Relaxed structures: MoVSe4

In MoVSe4, one Mo atom in 4 was replaced by Cr or Bi. All runs used one cell of 24 atoms, in which the atoms and the lattice relaxed.

MoVSe4 (P-6m2), spin-polarized, relaxed in PBE+D3(BJ) (VASP):
{"group": "P-6m2", "cell": {"a": 3.285, "c": 12.504}, "sites": [["Mo", "1f", "2/3", "1/3", 0.5], ["Se", "2h", "1/3", "2/3", 0.3663], ["Se", "2i", "2/3", "1/3", 0.1276], ["V", "1c", "1/3", "2/3", 0]]}

Cr substituting for Mo in MoVSe4 (P-6m2), 1 in 4, spin-polarized, relaxed in PBE+D3(BJ) (VASP):
{"group": "P-6m2", "cell": {"a": 6.545, "c": 12.477}, "sites": [["Cr", "1b", 0, 0, 0.5], ["Mo", "3k", 0.0021, 0.501, 0.5], ["Se", "2g", 0, 0, 0.1279], ["Se", "2h", "1/3", "2/3", 0.3649], ["Se", "6n", 0.3235, 0.1617, 0.3695], ["Se", "6n", 0.5001, 0.0003, 0.1282], ["V", "1c", "1/3", "2/3", 0], ["V", "3j", 0.3333, 0.1667, 0]]}

Bi substituting for Mo in MoVSe4 (P-6m2), 1 in 4, spin-polarized, relaxed in PBE+D3(BJ) (VASP):
{"group": "P-6m2", "cell": {"a": 6.781, "c": 12.3}, "sites": [["Bi", "1b", 0, 0, 0.5], ["Mo", "3k", 0.5051, 0.0101, 0.5], ["Se", "2g", 0, 0, 0.1273], ["Se", "2h", "1/3", "2/3", 0.3707], ["Se", "6n", 0.0008, 0.5004, 0.1268], ["Se", "6n", 0.3652, 0.1826, 0.3573], ["V", "1c", "1/3", "2/3", 0], ["V", "3j", 0.3335, 0.1667, 0]]}
